Relaxed structures: Cd5Hg2ZnSe8

The amount of I in Cd5Hg2ZnSe8 was varied, by putting it in place of one Se atom (site 2 of 8) in cells of 32 and 16 atoms. In each cell the atoms and the lattice relaxed.

I substituting for Se (site 2 of 8) in Cd5Hg2ZnSe8 (Cm), 6.25% I, relaxed in PBEsol:
32
Lattice="-7.9593 -2.1517 -0.0079 0.0012 -8.6113 0.0026 0.9732 2.1486 13.1904" pbc="T T T"
Se -3.386 -8.579 1.08
Se -3.397 -4.339 1.073
Se -0.004 -6.458 1.671
Se -0.024 -2.155 1.718
Zn -1.196 -8.591 2.242
Zn -1.206 -4.328 2.245
Cd -5.506 -8.615 2.7
Cd -5.502 -4.303 2.726
Se -5.248 -6.465 4.185
Se -5.264 -2.147 4.202
Se -1.531 -4.31 4.679
Se -1.552 0.003 4.667
Cd -2.9 -6.455 5.372
Cd -2.897 -2.158 5.359
Cd -7.171 -6.467 5.959
Cd -7.22 -2.139 5.966
Se -6.943 -8.609 7.496
Se -7.015 -4.304 7.469
Se -3.397 -6.452 7.98
Se -3.406 -2.164 7.969
Cd -4.722 -4.306 8.781
Cd -4.644 -0.003 8.845
Hg -1.057 -6.145 9.082
Hg -1.087 -2.47 9.116
I -0.691 0 10.827
Se -0.71 -4.316 10.923
Se -4.976 -4.337 11.414
Se -4.962 0.024 11.464
Hg -6.325 -6.45 12.282
Hg -6.013 -2.171 12.478
Cd -2.662 -4.321 12.684
Cd -2.725 0.002 12.854

I substituting for Se (site 2 of 8) in Cd5Hg2ZnSe8 (Cm), 12.5% I, relaxed in PBEsol:
16
Lattice="-0.0023 -4.3422 -0.0009 -8.0401 2.1668 0.0269 -0.9244 2.1678 -13.2809" pbc="T T T"
Se -4.355 2.166 -12.157
Se -1.007 -0.007 -11.476
Zn -2.177 2.164 -10.938
Cd -6.514 2.161 -10.551
Se -6.253 -0.011 -9.094
Se -2.53 -2.177 -8.501
Cd -3.914 -0.005 -7.88
Cd -8.183 -0.014 -7.305
Se -7.884 2.157 -5.79
Se -4.498 0.001 -5.266
Hg -2.049 0.01 -4.485
Cd -5.66 -2.169 -4.293
I -1.691 -2.17 -2.365
Se -6.009 -2.169 -1.691
Hg -7.088 0.004 -0.603
Cd -3.746 -2.173 -0.342
